Relaxed structures: CrSi2

Hydrostatic pressure was applied to CrSi2. The atoms and the lattice relaxed at each pressure.

CrSi2 (P6222), relaxed in LAK (VASP):
{"group": "P6_222", "cell": {"a": 4.386, "c": 6.332}, "sites": [["Cr", "3c", 0, 0.5, "2/3"], ["Si", "6i", 0.1655, 0.3309, 0]]}

CrSi2 (P6222), at 5 GPa, relaxed in r2SCAN (VASP):
{"group": "P6_222", "cell": {"a": 4.333, "c": 6.275}, "sites": [["Cr", "3c", 0, 0.5, "2/3"], ["Si", "6i", 0.1662, 0.3323, 0]]}

CrSi2 (P6222), at 5 GPa, relaxed in PBEsol (VASP):
{"group": "P6_222", "cell": {"a": 4.333, "c": 6.273}, "sites": [["Cr", "3c", 0, 0.5, "2/3"], ["Si", "6i", 0.1665, 0.333, 0]]}

CrSi2 (P6222), at 5 GPa, relaxed in LAK (VASP):
{"group": "P6_222", "cell": {"a": 4.353, "c": 6.291}, "sites": [["Cr", "3c", 0, 0.5, "2/3"], ["Si", "6i", 0.1655, 0.331, 0]]}

CrSi2 (P6222), at 10 GPa, relaxed in r2SCAN (VASP):
{"group": "P6_222", "cell": {"a": 4.304, "c": 6.236}, "sites": [["Cr", "3c", 0, 0.5, "2/3"], ["Si", "6i", 0.1662, 0.3324, 0]]}

CrSi2 (P6222), at 10 GPa, relaxed in PBEsol (VASP):
{"group": "P6_222", "cell": {"a": 4.302, "c": 6.233}, "sites": [["Cr", "3c", 0, 0.5, "2/3"], ["Si", "6i", 0.1665, 0.333, 0]]}

CrSi2 (P6222), at 10 GPa, relaxed in LAK (VASP):
{"group": "P6_222", "cell": {"a": 4.322, "c": 6.252}, "sites": [["Cr", "3c", 0, 0.5, "2/3"], ["Si", "6i", 0.1656, 0.3312, 0]]}

CrSi2 (P6222), at 15 GPa, relaxed in r2SCAN (VASP):
{"group": "P6_222", "cell": {"a": 4.277, "c": 6.201}, "sites": [["Cr", "3c", 0, 0.5, "2/3"], ["Si", "6i", 0.1662, 0.3324, 0]]}

CrSi2 (P6222), at 15 GPa, relaxed in PBEsol (VASP):
{"group": "P6_222", "cell": {"a": 4.274, "c": 6.196}, "sites": [["Cr", "3c", 0, 0.5, "2/3"], ["Si", "6i", 0.1665, 0.3331, 0]]}

CrSi2 (P6222), at 15 GPa, relaxed in LAK (VASP):
{"group": "P6_222", "cell": {"a": 4.295, "c": 6.217}, "sites": [["Cr", "3c", 0, 0.5, "2/3"], ["Si", "6i", 0.1656, 0.3313, 0]]}
